Relaxed structures: PICl6

In PICl6, every P atom was replaced by N or Sb. Each began in the structure of PICl6, and the atoms and the lattice relaxed within its symmetry.

PICl6 (P-421m), relaxed in rev-vdW-DF2 (Quantum ESPRESSO):
{"group": "P-42_1m", "cell": {"a": 9.408, "c": 5.544}, "sites": [["Cl", "4e", 0.1942, 0.6942, 0.6576], ["Cl", "8f", 0.0862, 0.8558, 0.2156], ["I", "2c", 0, 0.5, 0.6612], ["P", "2a", 0, 0, 0]]}

NICl6 (P-421m), relaxed in rev-vdW-DF2 (Quantum ESPRESSO):
{"group": "P-42_1m", "cell": {"a": 9.49, "c": 5.103}, "sites": [["Cl", "4e", 0.1918, 0.6918, 0.5569], ["Cl", "8f", 0.0837, 0.8684, 0.2123], ["I", "2c", 0, 0.5, 0.5596], ["N", "2a", 0, 0, 0]]}

NICl6 (P-421m), relaxed in r2SCAN+D3(BJ) (VASP):
{"group": "P-42_1m", "cell": {"a": 9.422, "c": 5.118}, "sites": [["Cl", "4e", 0.1916, 0.6916, 0.5532], ["Cl", "8f", 0.0828, 0.8696, 0.2085], ["I", "2c", 0, 0.5, 0.5552], ["N", "2a", 0, 0, 0]]}

SbICl6 (P-421m), unstable to distortion according to a learned potential, relaxed in rev-vdW-DF2 (Quantum ESPRESSO):
{"group": "P-42_1m", "cell": {"a": 9.654, "c": 5.711}, "sites": [["Cl", "4e", 0.1881, 0.6881, 0.6947], ["Cl", "8f", 0.0926, 0.8385, 0.2582], ["I", "2c", 0, 0.5, 0.7005], ["Sb", "2a", 0, 0, 0]]}

SbICl6 (P-421m), unstable to distortion according to a learned potential, relaxed in r2SCAN+D3(BJ) (VASP):
{"group": "P-42_1m", "cell": {"a": 9.46, "c": 5.753}, "sites": [["Cl", "4e", 0.1911, 0.6911, 0.7026], ["Cl", "8f", 0.0892, 0.8374, 0.2508], ["I", "2c", 0, 0.5, 0.7079], ["Sb", "2a", 0, 0, 0]]}
